Relaxed structures: AgSb2F12

In AgSb2F12, every F atom was replaced by Cl or Br. Each began in the structure of AgSb2F12, and the atoms and the lattice relaxed within its symmetry.

AgSb2F12 (P-1), relaxed in vdW-DF2 (VASP):
{"group": "P-1", "cell": {"a": 5.165, "b": 5.562, "c": 8.898, "alpha": 75.71, "beta": 88.56, "gamma": 65.67}, "sites": [["Ag", "1a", 0, 0, 0], ["F", "2i", 0.1641, 0.2567, 0.2748], ["F", "2i", 0.1846, 0.2744, 0.6261], ["F", "2i", 0.2078, 0.2781, 0.9327], ["F", "2i", 0.2945, 0.7581, 0.5455], ["F", "2i", 0.2956, 0.7344, 0.8668], ["F", "2i", 0.3572, 0.7002, 0.2271], ["Sb", "2i", 0.2351, 0.5229, 0.7245]]}

AgSb2F12 (P-1), relaxed in HSE06+D3(BJ) (our DFT code):
{"group": "P-1", "cell": {"a": 5.191, "b": 5.513, "c": 8.794, "alpha": 75.86, "beta": 87.96, "gamma": 64.76}, "sites": [["Ag", "1a", 0, 0, 0], ["F", "2i", 0.1584, 0.2755, 0.2714], ["F", "2i", 0.1929, 0.2711, 0.6274], ["F", "2i", 0.2002, 0.2653, 0.9284], ["F", "2i", 0.2725, 0.7183, 0.8736], ["F", "2i", 0.2889, 0.7468, 0.5572], ["F", "2i", 0.3729, 0.7069, 0.221], ["Sb", "2i", 0.2318, 0.5116, 0.7295]]}

AgSb2Cl12 (P-1), relaxed in rVV10 (our DFT code):
{"group": "P-1", "cell": {"a": 6.245, "b": 6.651, "c": 10.813, "alpha": 75.18, "beta": 87.42, "gamma": 64.17}, "sites": [["Ag", "1a", 0, 0, 0], ["Cl", "2i", 0.1852, 0.2512, 0.2789], ["Cl", "2i", 0.2036, 0.2501, 0.6286], ["Cl", "2i", 0.2148, 0.2558, 0.9536], ["Cl", "2i", 0.2913, 0.7623, 0.5493], ["Cl", "2i", 0.3014, 0.7392, 0.8769], ["Cl", "2i", 0.3338, 0.7184, 0.2246], ["Sb", "2i", 0.2331, 0.5111, 0.7327]]}

AgSb2Cl12 (P-1), relaxed in vdW-DF2 (VASP):
{"group": "P-1", "cell": {"a": 6.404, "b": 6.802, "c": 11.094, "alpha": 75.2, "beta": 87.15, "gamma": 64.21}, "sites": [["Ag", "1a", 0, 0, 0], ["Cl", "2i", 0.1798, 0.2549, 0.2773], ["Cl", "2i", 0.2034, 0.2542, 0.629], ["Cl", "2i", 0.2144, 0.256, 0.9518], ["Cl", "2i", 0.2902, 0.7611, 0.5516], ["Cl", "2i", 0.3006, 0.7388, 0.8761], ["Cl", "2i", 0.3388, 0.7166, 0.2266], ["Sb", "2i", 0.2338, 0.5111, 0.7324]]}

AgSb2Cl12 (P-1), relaxed in HSE06+D3(BJ) (our DFT code):
{"group": "P-1", "cell": {"a": 6.264, "b": 6.554, "c": 10.752, "alpha": 75.16, "beta": 86.48, "gamma": 64.46}, "sites": [["Ag", "1a", 0, 0, 0], ["Cl", "2i", 0.1733, 0.2642, 0.2701], ["Cl", "2i", 0.2014, 0.2532, 0.6317], ["Cl", "2i", 0.2114, 0.2508, 0.9505], ["Cl", "2i", 0.2879, 0.7595, 0.5569], ["Cl", "2i", 0.2901, 0.731, 0.882], ["Cl", "2i", 0.3531, 0.7126, 0.2248], ["Sb", "2i", 0.2314, 0.5078, 0.7358]]}

AgSb2Br12 (P-1), relaxed in vdW-DF2 (VASP):
{"group": "P-1", "cell": {"a": 7.037, "b": 7.292, "c": 11.579, "alpha": 105.84, "beta": 90.06, "gamma": 115.39}, "sites": [["Ag", "1a", 0, 0, 0], ["Br", "2i", 0.0088, 0.7239, 0.7855], ["Br", "2i", 0.0435, 0.7539, 0.4524], ["Br", "2i", 0.0537, 0.7617, 0.1302], ["Br", "2i", 0.4279, 0.2215, 0.702], ["Br", "2i", 0.4934, 0.7317, 0.9563], ["Br", "2i", 0.4938, 0.2568, 0.372], ["Sb", "2i", 0.2531, 0.4834, 0.741]]}

AgSb2Br12 (P-1), relaxed in HSE06+D3(BJ) (our DFT code):
{"group": "P-1", "cell": {"a": 6.706, "b": 6.948, "c": 11.066, "alpha": 74.3, "beta": 89.28, "gamma": 64.44}, "sites": [["Ag", "1a", 0, 0, 0], ["Br", "2i", 0.0126, 0.2792, 0.7891], ["Br", "2i", 0.0348, 0.2559, 0.4462], ["Br", "2i", 0.049, 0.2405, 0.1308], ["Br", "2i", 0.4297, 0.7738, 0.7054], ["Br", "2i", 0.4866, 0.2729, 0.9549], ["Br", "2i", 0.4907, 0.7446, 0.3693], ["Sb", "2i", 0.2548, 0.5146, 0.7436]]}

AgSb2Br12 (P-1), relaxed in optB88-vdW (SIESTA):
{"group": "P-1", "cell": {"a": 6.548, "b": 6.988, "c": 11.145, "alpha": 105.13, "beta": 90.24, "gamma": 115.88}, "sites": [["Ag", "1a", 0, 0, 0], ["Br", "2i", 0.0013, 0.7248, 0.7755], ["Br", "2i", 0.0589, 0.7683, 0.464], ["Br", "2i", 0.0683, 0.7527, 0.1287], ["Br", "2i", 0.4354, 0.2109, 0.703], ["Br", "2i", 0.4651, 0.2439, 0.3779], ["Br", "2i", 0.4912, 0.2597, 0.0388], ["Sb", "2i", 0.2496, 0.4834, 0.737]]}
